Triclinic Mg2CuAs2O8 from first principles

The starting structure is a calculated one from the Open Quantum Materials Database.

Structure relaxed by HSE06 in our DFT code. Relaxed separately: r2SCAN (our DFT code) and the machine-learned potential SevenNet-l3i5.

Computing times, on virtual CPUs of a shared AMD EPYC server
Method | k-points | One run
HSE06 (our DFT code) | 5×5×4 | 2.1 min on 4 CPUs
r2SCAN (our DFT code) | 5×5×4 | 2.5 min on 2 CPUs
r2SCAN+D3(BJ)-ATM (our DFT code) | 5×5×4 | 1.7 min on 1 CPU
HISS (our DFT code) | 3×3×2 | 2 min on 1 CPU
SevenNet-l3i5 | n/a | 1.1 s on 1 CPU
PBEsol+DMFT (w2dynamics) | 8×8×6 | not given
One run is the wall time to compute the 13-atom cell from scratch, at fixed geometry with those k-points, plus any analysis of its bands, orbitals and charges, which differs between methods. DMFT's k-points and times are for primitive cells, which can have fewer atoms, and one run covers its bands and all the iterations of its loop.

Bulk Mg2CuAs2O8 was computed with parallel spins. At its relaxed geometry under PBEsol, the lower of two antiparallel starts ends within 15 meV per magnetic atom, so the true order is left open. That test may not hold for HSE06, which finds much larger moments.

The crystal is triclinic (P-1). Its primitive cell in POSCAR format:
Mg2CuAs2O8
1.0
5.0755 0.0243 -0.076
1.939 4.9997 -0.0761
0.3446 2.392 6.1849
O Mg Cu As
8 2 1 2
Direct
0.1309 0.685 0.6583
0.8691 0.315 0.3417
0.2382 0.203 0.0082
0.7618 0.797 0.9918
0.3173 0.631 0.1653
0.6827 0.369 0.8347
0.4105 0.1569 0.6195
0.5895 0.8431 0.3805
0.277 0.2372 0.31
0.723 0.7628 0.69
0 0 0
0.365 0.3557 0.7759
0.635 0.6443 0.2241

At 0 K, PBEsol in our DFT code finds no imaginary vibration at the zone centre.

Property | HSE06 | r2SCAN | SevenNet-l3i5
Band gap (eV) | 4.10 | 1.78 | n/a
Formation energy (eV/atom) | −1.777 | −1.858 | −1.646
Spin moment per atom (μB) | 0.08 | 0.08 | n/a
Volume per atom (Å³) | 12.10 | 11.95 | 12.62

The hybrid HISS in our DFT code disagrees on the band gap, giving 5.20 eV. Local-orbital optB88-vdW in the program SIESTA disagrees on the band gap, giving 0.72 eV. Dynamical mean-field theory (PBEsol+DMFT in w2dynamics; U = 9.4 eV and J = 0.98 eV on Cu d; a static U of 2 eV on As p and 8 eV on O p) describes the paramagnet at 600 K. Such results depend on U and J, and a gap is typically 0.6 eV off. The paramagnet is an insulator, whose states are 59% Cu d just below the gap and 84% just above. It has a gap of about 4.0 eV and unscreened d moments of up to 0.9 μB.